Relaxed structures: MnTe

In MnTe, every Mn atom was replaced by Mg, Zn or Hg. Each began in the structure of MnTe, and the atoms and the lattice relaxed within its symmetry.

MnTe (F-43m), spin-polarized, relaxed in r2SCAN (our DFT code):
{"group": "F-43m", "cell": {"a": 6.38}, "sites": [["Mn", "4a", 0, 0, 0], ["Te", "4c", 0.25, 0.25, 0.25]]}

MnTe (F-43m), spin-polarized, relaxed in rev-vdW-DF2 (VASP):
{"group": "F-43m", "cell": {"a": 6.294}, "sites": [["Mn", "4a", 0, 0, 0], ["Te", "4c", 0.25, 0.25, 0.25]]}

MnTe (F-43m), spin-polarized, relaxed in TM (VASP):
{"group": "F-43m", "cell": {"a": 6.285}, "sites": [["Mn", "4a", 0, 0, 0], ["Te", "4c", 0.25, 0.25, 0.25]]}

MnTe (F-43m), spin-polarized, relaxed in SCAN (VASP):
{"group": "F-43m", "cell": {"a": 6.338}, "sites": [["Mn", "4a", 0, 0, 0], ["Te", "4c", 0.25, 0.25, 0.25]]}

MnTe (F-43m), spin-polarized, relaxed in LDA (CP2K):
{"group": "F-43m", "cell": {"a": 6.207}, "sites": [["Mn", "4a", 0, 0, 0], ["Te", "4c", 0.25, 0.25, 0.25]]}

MgTe (F-43m), relaxed in SCAN (VASP):
{"group": "F-43m", "cell": {"a": 6.451}, "sites": [["Mg", "4a", 0, 0, 0], ["Te", "4c", 0.25, 0.25, 0.25]]}

ZnTe (F-43m), relaxed in rev-vdW-DF2 (VASP):
{"group": "F-43m", "cell": {"a": 6.138}, "sites": [["Te", "4c", 0.25, 0.25, 0.25], ["Zn", "4a", 0, 0, 0]]}

ZnTe (F-43m), relaxed in TM (VASP):
{"group": "F-43m", "cell": {"a": 6.068}, "sites": [["Te", "4c", 0.25, 0.25, 0.25], ["Zn", "4a", 0, 0, 0]]}

ZnTe (F-43m), relaxed in SCAN (VASP):
{"group": "F-43m", "cell": {"a": 6.087}, "sites": [["Te", "4c", 0.25, 0.25, 0.25], ["Zn", "4a", 0, 0, 0]]}

HgTe (F-43m), relaxed in rev-vdW-DF2 (VASP):
{"group": "F-43m", "cell": {"a": 6.595}, "sites": [["Hg", "4a", 0, 0, 0], ["Te", "4c", 0.25, 0.25, 0.25]]}

MgTe (F-43m), held on the lattice of MnTe, relaxed in r2SCAN (our DFT code):
{"group": "F-43m", "cell": {"a": 6.38}, "sites": [["Mg", "4a", 0, 0, 0], ["Te", "4c", 0.25, 0.25, 0.25]]}

MgTe (F-43m), held on the lattice of MnTe, relaxed in PBEsol (our DFT code):
{"group": "F-43m", "cell": {"a": 6.241}, "sites": [["Mg", "4a", 0, 0, 0], ["Te", "4c", 0.25, 0.25, 0.25]]}

MgTe (F-43m), held on the lattice of MnTe, relaxed in rev-vdW-DF2 (VASP):
{"group": "F-43m", "cell": {"a": 6.294}, "sites": [["Mg", "4a", 0, 0, 0], ["Te", "4c", 0.25, 0.25, 0.25]]}

MgTe (F-43m), held on the lattice of MnTe, relaxed in TM (VASP):
{"group": "F-43m", "cell": {"a": 6.285}, "sites": [["Mg", "4a", 0, 0, 0], ["Te", "4c", 0.25, 0.25, 0.25]]}

MgTe (F-43m), held on the lattice of MnTe, relaxed in SCAN (VASP):
{"group": "F-43m", "cell": {"a": 6.338}, "sites": [["Mg", "4a", 0, 0, 0], ["Te", "4c", 0.25, 0.25, 0.25]]}

MgTe (F-43m), held on the lattice of MnTe, relaxed in HSE06 (our DFT code):
{"group": "F-43m", "cell": {"a": 6.419}, "sites": [["Mg", "4a", 0, 0, 0], ["Te", "4c", 0.25, 0.25, 0.25]]}

MgTe (F-43m), held on the lattice of MnTe, relaxed in LDA (CP2K):
{"group": "F-43m", "cell": {"a": 6.207}, "sites": [["Mg", "4a", 0, 0, 0], ["Te", "4c", 0.25, 0.25, 0.25]]}
